Relaxed structures: Al2O3

A uniaxial stress strained Al2O3 along [0001]. Positive strain is tensile. The atoms and the rest of the lattice relaxed, so that the only stress is the imposed one.

Al2O3 (R-3), -1% uniaxial strain along [0001], relaxed in PBEsol (VASP):
{"group": "R-3", "cell": {"a": 4.823, "c": 13.306}, "sites": [["Al", "3a", 0, 0, 0], ["Al", "3b", 0, 0, 0.5], ["Al", "6c", 0, 0, 0.3057], ["O", "18f", 0.013, 0.3126, 0.5914]]}

Al2O3 (R-3), +1% uniaxial strain along [0001], relaxed in PBEsol (VASP):
{"group": "R-3", "cell": {"a": 4.81, "c": 13.575}, "sites": [["Al", "3a", 0, 0, 0], ["Al", "3b", 0, 0, 0.5], ["Al", "6c", 0, 0, 0.3074], ["O", "18f", 0.0124, 0.3123, 0.592]]}

Al2O3 (R-3), +2% uniaxial strain along [0001], relaxed in PBEsol (VASP):
{"group": "R-3", "cell": {"a": 4.805, "c": 13.71}, "sites": [["Al", "3a", 0, 0, 0], ["Al", "3b", 0, 0, 0.5], ["Al", "6c", 0, 0, 0.3082], ["O", "18f", 0.0121, 0.7001, 0.5924]]}

Al2O3 (R-3), +2% uniaxial strain along [0001], other dimensions held, relaxed in PBEsol (VASP):
{"group": "R-3", "cell": {"a": 4.816, "c": 13.71}, "sites": [["Al", "3a", 0, 0, 0], ["Al", "3b", 0, 0, 0.5], ["Al", "6c", 0, 0, 0.3081], ["O", "18f", 0.012, 0.3119, 0.5924]]}
